Magnetic moments of CdNiFe4O8 (R3m)

The starting structure is Materials Project mp-1226789.

VASP relaxed the atoms and the lattice in PBE+U, with PBE PAW potentials (O, Fe_pv, Ni_pv, Cd), a 520 eV cutoff, Gaussian smearing of 0.05 eV, U = 5.3 eV on Fe d, U = 6.2 eV on Ni d and 5×5×5 k-points along the computed cell's own vectors. r2SCAN was run once at that geometry, with no U, from the same starting spins. The spins are collinear and spin–orbit coupling is left out, so no moment has an orbital part. An atom's moment is the part within a sphere round it, so the atoms' moments needn't add up to the cell's. In a test, such moments on V to Ni lay typically 0.2 to 0.4 μB from measured ordered moments. In a test, a search of spin orders like the one below ended with antiparallel spins for three in four known antiferromagnets, and with parallel ones for seven in eight ferromagnets.

Computing times, on virtual CPUs of a shared Intel Xeon server
Method | k-points | Work | Runs | Total CPU time
PBE+U (VASP) | 5×5×5 | 1 cell of 14 atoms, relaxed | 14 | 8.1 h
r2SCAN (VASP) | 5×5×5 | 1 cell of 14 atoms, fixed geometry | 1 | 26 min
A total includes any relaxation, mostly from another method's geometry, and further runs for band edges, spin states, other properties or references, whose cells and meshes can differ.

The PBE+U formation energy is against the pure elements, each relaxed by the same method but with no U on Fe or Ni. It includes the fitted corrections of Wang et al. (2021) that the Materials Project uses: −0.687 eV for each O, −2.256 eV for each Fe and −2.541 eV for each Ni. In a test on known compounds, such values lay typically 0.05 eV per atom from measured enthalpies, and over 0.18 in one case of ten. It doesn't show whether the crystal is stable against other compounds.

The crystal is trigonal (R3m). Its 14-atom cell in POSCAR format:
CdNiFe4O8
1.0
3.0603 1.7669 4.9844
-3.0603 1.7669 4.9844
0 -3.5338 4.9844
O Fe Ni Cd
8 4 1 1
Direct
0.8736 0.8736 0.3933
0.3933 0.8736 0.8736
0.8736 0.3933 0.8736
0.8696 0.8696 0.8696
0.3887 0.3887 0.8225
0.8225 0.3887 0.3887
0.3887 0.8225 0.3887
0.3898 0.3898 0.3898
0.0025 0.0025 0.0025
0.6232 0.6232 0.1298
0.1298 0.6232 0.6232
0.6232 0.1298 0.6232
0.6245 0.6245 0.6245
0.247 0.247 0.247

Spin moments in μB, in the same order of atoms:
PBE+U: 0.03 0.03 0.03 0.09 0.25 0.25 0.25 0.29 −4.19 4.28 4.28 4.28 1.77 0.04
r2SCAN: 0.05 0.05 0.05 0.11 0.33 0.33 0.33 0.36 −3.92 4.10 4.10 4.10 1.65 0.05

Net spin moment of the 14-atom cell: PBE+U gives 12.00 μB, r2SCAN gives 12.00 μB
Formation energy: PBE+U gives −1.582 eV/atom
Volume: PBE+U gives 11.55 Å³ per atom

In PBE+U the state given has antiparallel spins that don't cancel, and a gap at the computed k-points. Its spins started with sizes of 5 μB on Fe and 3 μB on Ni. The crystal was first relaxed from a start with parallel spins, and two other patterns of signs were then tried at that geometry. The lower lay 89 meV per atom of Fe or Ni below the first state, so it was relaxed in its turn and is the one given. The first had parallel spins, with a net moment of 22.00 μB for this cell. An order that wasn't tried may lie lower. The relaxation kept the symmetry of the atoms and their starting spins. Any distortions of under 0.02 Å were then averaged out.